Computed properties of Sc5VN6 (P-3m1)

This crystal was derived from Sc5TiN6 (P-3m1; itself made from ScN by substitution) by replacing Ti by V.

PBEsol: plane-wave DFT (Quantum ESPRESSO), gave the structure
PET-OMat-S: machine-learned potential, relaxed for itself
PBE: plane-wave DFT (VASP), relaxed for itself

Computing times, on virtual CPUs of a shared server
Method | k-points | One run
PBEsol (Quantum ESPRESSO) | 12×12×2 | 96 s on 8 CPUs
PBE (VASP) | 12×12×2 | not given
r2SCAN (VASP) | 12×12×2 | not given
PET-OMat-S | n/a | under 1 s on 1 CPU
One run is the wall time to compute the 12-atom cell from scratch, at fixed geometry with those k-points, plus any analysis of its bands, orbitals and charges, which differs between methods.

The density of states is a broadened average over interpolated bands, and can be 20% or more from the value at the Fermi level itself.

data_Sc5VN6
_symmetry_space_group_name_H-M 'P-3m1'
_symmetry_Int_Tables_number 164
_cell_length_a 3.104
_cell_length_b 3.104
_cell_length_c 15.205
_cell_angle_alpha 90
_cell_angle_beta 90
_cell_angle_gamma 120
loop_
_atom_site_label
_atom_site_fract_x
_atom_site_fract_y
_atom_site_fract_z
N1 0 0 0.2435
N2 0.6667 0.3333 0.0732
N3 0.3333 0.6667 0.4145
Sc1 0.6667 0.3333 0.3294
Sc2 0.3333 0.6667 0.159
Sc3 0 0 0.5
V1 0 0 0

Property | Method and value
Formation energy (eV/atom) | PBEsol gives −1.952, PET-OMat-S gives −1.805, PBE gives −1.755
Volume per atom (Å³) | PBEsol gives 10.57, PET-OMat-S gives 11.00, PBE gives 10.95
Bulk modulus (GPa) | PET-OMat-S gives 199
Density of states within 0.4 eV of E_F (states/eV per atom) | PBEsol gives 0.20, PBE gives 0.21

It has no band gap in PBEsol, and the states at the Fermi level are mainly V d.

At 0 K, PET-OMat-S finds it unstable, with imaginary vibration in a supercell of 48 atoms (down to 88i cm⁻¹).